Crystal record: Ca2ZrTiO4S2 (I4mm)

Ca2ZrTiO4S2 was built from PbTiO2S (P4mm; itself made from PbTiO3 by substitution) by replacing 50% of the Ti by Zr in an ordered pattern, then replacing Pb by Ca.

LDA: plane-wave DFT (VASP), gave the structure
HSE06: hybrid DFT (VASP), at the LDA geometry
MACE-MPA-0: machine-learned potential, relaxed for itself

Computing times, on virtual CPUs of a shared server
Method | k-points | One run
LDA (VASP) | 5×5×5 | 2.3 min on 1 CPU
r2SCAN (VASP) | 5×5×5 | 5.9 min on 1 CPU
HSE06 (VASP) | 3×3×3 | 6.1 min on 4 CPUs
MACE-MPA-0 | n/a | under 1 s on 1 CPU
One run is the wall time to compute the 10-atom cell from scratch, at fixed geometry with those k-points, plus any analysis of its bands, orbitals and charges, which differs between methods.

The HSE06 k-mesh misses a band edge, which was reached by a step of 0.22 eV along the LDA bands. The formation energy's elemental references include the S8 molecule.

data_Ca2ZrTiO4S2
_symmetry_space_group_name_H-M 'I4mm'
_symmetry_Int_Tables_number 107
_cell_length_a 5.353
_cell_length_b 5.353
_cell_length_c 10.976
_cell_angle_alpha 90
_cell_angle_beta 90
_cell_angle_gamma 90
loop_
_atom_site_label
_atom_site_fract_x
_atom_site_fract_y
_atom_site_fract_z
O1 0.2565 0.2565 0.2316
S1 0 0 0.5046
S2 0 0 0.9871
Zr1 0 0 0.2868
Ti1 0 0 0.7776
Ca1 0 0.5 0.1037

Property | Method and value
Band gap (eV) | LDA gives 2.16, HSE06 gives 3.45
Formation energy (eV/atom) | LDA gives −3.071, MACE-MPA-0 gives −2.842
Volume per atom (Å³) | LDA gives 15.73, MACE-MPA-0 gives 16.85
Mean static permittivity | LDA gives 17.3
Bulk modulus (GPa) | LDA gives 110, MACE-MPA-0 gives 87
Mean electronic permittivity | LDA gives 5.59

In LDA the gap is nearly direct; the valence edge is mainly S p and O p; the conduction edge is mainly Ti d and Zr d.

At 0 K, LDA finds no imaginary vibration at the zone centre.